Y2Ni12P7 (P-6)

The starting structure is Materials Project mp-1191078.

VASP relaxed the atoms and the lattice in PBE, with PBE PAW potentials (P, Ni_pv, Y_sv), a 520 eV cutoff, Gaussian smearing of 0.1 eV and 4×4×7 k-points along the computed cell's own vectors. The spins are collinear and spin–orbit coupling is left out, so no moment has an orbital part. An atom's moment is the part within a sphere round it, so the atoms' moments needn't add up to the cell's.

Computing times, on virtual CPUs of a shared Intel Xeon server
Method | k-points | Work | Runs | Total CPU time
PBE (VASP) | 4×4×7 | 1 cell of 21 atoms, relaxed | 5 | 7.2 h
A total includes any relaxation, mostly from another method's geometry, and further runs for band edges, spin states, other properties or references, whose cells and meshes can differ.

The PBE formation energy is against the pure elements, each relaxed by the same method, and has no fitted corrections. In a test on known compounds, such values lay typically 0.05 eV per atom from measured enthalpies, and over 0.18 in one case of ten. It doesn't show whether the crystal is stable against other compounds.

Net spin moment of the 21-atom cell: PBE gives 0.00 μB
Formation energy: PBE gives −0.784 eV/atom
Volume: PBE gives 12.38 Å³ per atom

In PBE the state given has no atom with a moment of 0.1 μB or more, and no gap or one of under 0.1 eV. Its spins started with sizes of 1.5 μB on Ni. The crystal was first relaxed from a start with parallel spins, and two other patterns of signs were then tried at that geometry. Both ended with much the same moments as the first. An order that wasn't tried may lie lower. The relaxation kept the symmetry of the atoms and their starting spins. Any distortions of under 0.02 Å were then averaged out.

The crystal is hexagonal, P-6 (No. 174), with a = 9.028 Å, c = 3.684 Å. These and the sites are of the conventional cell, and the computed one has 21 atoms.

Element | Site | Position | Spin moment in PBE (μB)
P | 3j | 0.1125, 0.4068, 0 | 0.00
P | 3k | 0.4046, 0.2948, 1/2 | 0.00
P | 1a | 0, 0, 0 | 0.00
Ni | 3j | 0.0608, 0.6268, 0 | 0.00
Ni | 3j | 0.2745, 0.1228, 0 | 0.00
Ni | 3k | 0.4303, 0.0491, 1/2 | 0.00
Ni | 3k | 0.1209, 0.2151, 1/2 | 0.00
Y | 1e | 2/3, 1/3, 0 | 0.00
Y | 1d | 1/3, 2/3, 1/2 | 0.00